Relaxed structures: YGa2AlN4

In YGa2AlN4, every Ga atom was replaced by Sc or In. Each began in the structure of YGa2AlN4, and the atoms and the lattice relaxed within its symmetry.

YGa2AlN4 (Pm), relaxed in r2SCAN (VASP):
{"group": "Pm", "cell": {"a": 5.208, "b": 3.309, "c": 5.873, "beta": 90.95}, "sites": [["Al", "1a", 0.0083, 0, 0.9977], ["Ga", "1a", 0.4957, 0, 0.6803], ["Ga", "1b", 0.4977, 0.5, 0.1542], ["N", "1a", 0.1285, 0, 0.7066], ["N", "1a", 0.638, 0, 0.0037], ["N", "1b", 0.1235, 0.5, 0.1296], ["N", "1b", 0.5698, 0.5, 0.4978], ["Y", "1b", 0.0113, 0.5, 0.4968]]}

YGa2AlN4 (Pm), relaxed in LDA (GPAW):
{"group": "Pm", "cell": {"a": 5.17, "b": 3.294, "c": 5.839, "beta": 90.99}, "sites": [["Al", "1a", 0.008, 0, 0.9985], ["Ga", "1a", 0.4979, 0, 0.6798], ["Ga", "1b", 0.4988, 0.5, 0.1547], ["N", "1a", 0.1244, 0, 0.7044], ["N", "1a", 0.6376, 0, 0.0036], ["N", "1b", 0.1206, 0.5, 0.1314], ["N", "1b", 0.5735, 0.5, 0.4973], ["Y", "1b", 0.0121, 0.5, 0.497]]}

YGa2AlN4 (Pm), relaxed in SCAN (VASP):
{"group": "Pm", "cell": {"a": 5.206, "b": 3.302, "c": 5.864, "beta": 90.99}, "sites": [["Al", "1a", 0.0087, 0, 0.9984], ["Ga", "1a", 0.4952, 0, 0.6793], ["Ga", "1b", 0.4967, 0.5, 0.153], ["N", "1a", 0.1293, 0, 0.7075], ["N", "1a", 0.6384, 0, 0.0031], ["N", "1b", 0.1234, 0.5, 0.1306], ["N", "1b", 0.5699, 0.5, 0.4972], ["Y", "1b", 0.0113, 0.5, 0.4977]]}

YGa2AlN4 (Pm), relaxed in rMS-RPBEl (VASP):
{"group": "Pm", "cell": {"a": 5.239, "b": 3.33, "c": 5.903, "beta": 90.82}, "sites": [["Al", "1a", 0.0093, 0, 0.9971], ["Ga", "1a", 0.4936, 0, 0.681], ["Ga", "1b", 0.4971, 0.5, 0.1546], ["N", "1a", 0.1281, 0, 0.7045], ["N", "1a", 0.6383, 0, 0.0039], ["N", "1b", 0.1245, 0.5, 0.1302], ["N", "1b", 0.5717, 0.5, 0.4985], ["Y", "1b", 0.0102, 0.5, 0.4968]]}

YSc2AlN4 (Pm), relaxed in r2SCAN (VASP):
{"group": "Pm", "cell": {"a": 4.805, "b": 3.557, "c": 6.4, "beta": 90.15}, "sites": [["Al", "1a", 0.0136, 0, 0.9948], ["N", "1a", 0.082, 0, 0.7029], ["N", "1a", 0.6168, 0, 0.0021], ["N", "1b", 0.0844, 0.5, 0.1319], ["N", "1b", 0.5575, 0.5, 0.4978], ["Sc", "1a", 0.5362, 0, 0.6848], ["Sc", "1b", 0.5366, 0.5, 0.1563], ["Y", "1b", 0.0457, 0.5, 0.4959]]}

YSc2AlN4 (Pm), relaxed in SCAN (VASP):
{"group": "Pm", "cell": {"a": 4.809, "b": 3.546, "c": 6.389, "beta": 90.18}, "sites": [["Al", "1a", 0.0142, 0, 0.9945], ["N", "1a", 0.0835, 0, 0.7027], ["N", "1a", 0.619, 0, 0.0023], ["N", "1b", 0.0856, 0.5, 0.1319], ["N", "1b", 0.5571, 0.5, 0.4977], ["Sc", "1a", 0.5345, 0, 0.6851], ["Sc", "1b", 0.5342, 0.5, 0.1568], ["Y", "1b", 0.0447, 0.5, 0.4956]]}

YSc2AlN4 (Pm), relaxed in rMS-RPBEl (VASP):
{"group": "Pm", "cell": {"a": 4.791, "b": 3.595, "c": 6.462, "beta": 90.12}, "sites": [["Al", "1a", 0.0157, 0, 0.9944], ["N", "1a", 0.0772, 0, 0.7013], ["N", "1a", 0.6126, 0, 0.0018], ["N", "1b", 0.0799, 0.5, 0.1338], ["N", "1b", 0.5579, 0.5, 0.4978], ["Sc", "1a", 0.541, 0, 0.6843], ["Sc", "1b", 0.5405, 0.5, 0.1567], ["Y", "1b", 0.048, 0.5, 0.4966]]}

YIn2AlN4 (Pm), relaxed in r2SCAN (VASP):
{"group": "Pm", "cell": {"a": 5.458, "b": 3.483, "c": 6.184, "beta": 90.61}, "sites": [["Al", "1a", 0.0037, 0, 0.9948], ["In", "1a", 0.5012, 0, 0.6827], ["In", "1b", 0.501, 0.5, 0.1549], ["N", "1a", 0.1049, 0, 0.7048], ["N", "1a", 0.6563, 0, 0.0036], ["N", "1b", 0.101, 0.5, 0.1304], ["N", "1b", 0.5941, 0.5, 0.4965], ["Y", "1b", 0.0106, 0.5, 0.499]]}

YIn2AlN4 (Pm), relaxed in LDA (GPAW):
{"group": "Pm", "cell": {"a": 5.38, "b": 3.441, "c": 6.107, "beta": 90.66}, "sites": [["Al", "1a", 0.0045, 0, 0.996], ["In", "1a", 0.5017, 0, 0.6814], ["In", "1b", 0.5009, 0.5, 0.1554], ["N", "1a", 0.1054, 0, 0.703], ["N", "1a", 0.6533, 0, 0.0033], ["N", "1b", 0.1014, 0.5, 0.1323], ["N", "1b", 0.5949, 0.5, 0.4963], ["Y", "1b", 0.0107, 0.5, 0.4989]]}

YIn2AlN4 (Pm), relaxed in SCAN (VASP):
{"group": "Pm", "cell": {"a": 5.436, "b": 3.483, "c": 6.175, "beta": 90.63}, "sites": [["Al", "1a", 0.0046, 0, 0.9962], ["In", "1a", 0.5028, 0, 0.6811], ["In", "1b", 0.5017, 0.5, 0.1532], ["N", "1a", 0.1048, 0, 0.7059], ["N", "1a", 0.656, 0, 0.0029], ["N", "1b", 0.1003, 0.5, 0.1317], ["N", "1b", 0.5922, 0.5, 0.4957], ["Y", "1b", 0.0105, 0.5, 0.5001]]}

YIn2AlN4 (Pm), relaxed in rMS-RPBEl (VASP):
{"group": "Pm", "cell": {"a": 5.503, "b": 3.507, "c": 6.217, "beta": 90.55}, "sites": [["Al", "1a", 0.0046, 0, 0.9943], ["In", "1a", 0.5003, 0, 0.6827], ["In", "1b", 0.4998, 0.5, 0.155], ["N", "1a", 0.1042, 0, 0.7032], ["N", "1a", 0.6571, 0, 0.0038], ["N", "1b", 0.1003, 0.5, 0.1314], ["N", "1b", 0.5968, 0.5, 0.4966], ["Y", "1b", 0.0097, 0.5, 0.4996]]}

YIn2AlN4 (Pm), held on the lattice of YGa2AlN4, relaxed in r2SCAN (VASP):
{"group": "Pm", "cell": {"a": 5.208, "b": 3.309, "c": 5.874, "beta": 90.95}, "sites": [["Al", "1a", 0.0068, 0, 0.9973], ["In", "1a", 0.5037, 0, 0.6856], ["In", "1b", 0.4984, 0.5, 0.1547], ["N", "1a", 0.1046, 0, 0.705], ["N", "1a", 0.6595, 0, 0.0086], ["N", "1b", 0.0995, 0.5, 0.1264], ["N", "1b", 0.59, 0.5, 0.4958], ["Y", "1b", 0.0103, 0.5, 0.4934]]}

YIn2AlN4 (Pm), held on the lattice of YGa2AlN4, relaxed in PBEsol (Quantum ESPRESSO):
{"group": "Pm", "cell": {"a": 5.199, "b": 3.305, "c": 5.856, "beta": 90.98}, "sites": [["Al", "1a", 0.0072, 0, 0.9982], ["In", "1a", 0.5037, 0, 0.6842], ["In", "1b", 0.4982, 0.5, 0.1546], ["N", "1a", 0.1057, 0, 0.7038], ["N", "1a", 0.6575, 0, 0.0081], ["N", "1b", 0.1, 0.5, 0.1282], ["N", "1b", 0.5908, 0.5, 0.4956], ["Y", "1b", 0.0097, 0.5, 0.494]]}

YIn2AlN4 (Pm), held on the lattice of YGa2AlN4, relaxed in rMS-RPBEl (VASP):
{"group": "Pm", "cell": {"a": 5.242, "b": 3.33, "c": 5.898, "beta": 90.82}, "sites": [["Al", "1a", 0.0078, 0, 0.9975], ["In", "1a", 0.5033, 0, 0.6849], ["In", "1b", 0.4967, 0.5, 0.1538], ["N", "1a", 0.1046, 0, 0.704], ["N", "1a", 0.66, 0, 0.0085], ["N", "1b", 0.0978, 0.5, 0.128], ["N", "1b", 0.5926, 0.5, 0.495], ["Y", "1b", 0.01, 0.5, 0.4947]]}
